Relaxed structures: SrHfO3

One point defect at a time was put into SrHfO3: Hf vacancy; Sr vacancy; O interstitial. The perfect cell has 40 atoms. Its lattice was held, and the atoms relaxed.

SrHfO3 (Pm-3m), relaxed in PBE (VASP):
{"group": "Pm-3m", "cell": {"a": 4.139}, "sites": [["Hf", "1b", 0.5, 0.5, 0.5], ["O", "3c", 0, 0.5, 0.5], ["Sr", "1a", 0, 0, 0]]}

A neutral Hf vacancy in SrHfO3 (Pm-3m), 40-atom cell, spin-polarized, relaxed in PBE (VASP):
{"group": "Pm-3m", "cell": {"a": 8.277}, "sites": [["Hf", "1b", 0.5, 0.5, 0.5], ["Hf", "3c", 0, 0.5, 0.5], ["Hf", "3d", 0, 0, 0.5], ["O", "6e", 0, 0, 0.2568], ["O", "6f", 0.2493, 0.5, 0.5], ["O", "12h", 0, 0.2501, 0.5], ["Sr", "8g", 0.2319, 0.2319, 0.2319]]}

A neutral Sr vacancy in SrHfO3 (Pm-3m), 40-atom cell, relaxed in PBE (VASP):
{"group": "Pm-3m", "cell": {"a": 8.277}, "sites": [["Hf", "8g", 0.2481, 0.2481, 0.2481], ["O", "12i", 0, 0.2628, 0.2628], ["O", "12j", 0.2537, 0.2537, 0.5], ["Sr", "1b", 0.5, 0.5, 0.5], ["Sr", "3c", 0, 0.5, 0.5], ["Sr", "3d", 0, 0, 0.5]]}

A neutral O interstitial in SrHfO3 (Pm-3m), 40-atom cell, spin-polarized, relaxed in PBE (VASP):
{"group": "P4/mmm", "cell": {"a": 8.277, "c": 8.277}, "sites": [["Hf", "4j", 0.2517, 0.2517, 0], ["Hf", "4k", 0.2475, 0.2475, 0.5], ["O", "1c", 0.5, 0.5, 0], ["O", "4l", 0, 0.233, 0], ["O", "4m", 0, 0.2547, 0.5], ["O", "4n", 0.2031, 0.5, 0], ["O", "4o", 0.2543, 0.5, 0.5], ["O", "8r", 0.2536, 0.2536, 0.2496], ["Sr", "2g", 0, 0, 0.2298], ["Sr", "2h", 0.5, 0.5, 0.2903], ["Sr", "4i", 0, 0.5, 0.249]]}
